Y3Ag3Pb2Si (P-62m)

This crystal was built from YAgPb (P-62m) by replacing 33.3% of the Pb by Si in an ordered pattern.

PBE: plane-wave DFT (VASP), gave the structure
PET-MAD-S 1.6: machine-learned potential, relaxed for itself
r2SCAN: meta-GGA DFT (VASP), at the PBE geometry

Computing times, on virtual CPUs of a shared server
Method | k-points | One run
PBE (VASP) | 5×5×7 | 2.8 min on 1 CPU
r2SCAN (VASP) | 5×5×7 | 2.8 min on 2 CPUs
PET-MAD-S 1.6 | n/a | under 1 s on 1 CPU
One run is the wall time to compute the 9-atom cell from scratch, at fixed geometry with those k-points, plus any analysis of its bands, orbitals and charges, which differs between methods.

The density of states is a broadened average over interpolated bands, and can be 20% or more from the value at the Fermi level itself. A review of the runs doubts the density of states, as the average over energy may be far from the value at the Fermi level itself, and can even change the other way.

data_Y3Ag3Pb2Si
_symmetry_space_group_name_H-M 'P-62m'
_symmetry_Int_Tables_number 189
_cell_length_a 7.451
_cell_length_b 7.451
_cell_length_c 4.388
_cell_angle_alpha 90
_cell_angle_beta 90
_cell_angle_gamma 120
loop_
_atom_site_label
_atom_site_fract_x
_atom_site_fract_y
_atom_site_fract_z
Y1 0 0.6024 0.5
Ag1 0 0.2304 0
Si1 0 0 0.5
Pb1 0.3333 0.6667 0

Method | Formation energy (eV/atom) | Volume per atom (Å³) | Bulk modulus (GPa) | Density of states within 0.4 eV of E_F (states/eV per atom)
PBE | −0.445 | 23.44 | n/a | 0.25
PET-MAD-S 1.6 | −0.531 | 23.02 | 77 | n/a
r2SCAN | n/a | n/a | n/a | 0.18

It has no band gap in PBE.

At 0 K, PET-MAD-S 1.6 finds no imaginary vibration in a supercell of 18 atoms. Its PBE energy of mixing from YAgPb and YAgSi in the P-62m structure is +37 meV/atom.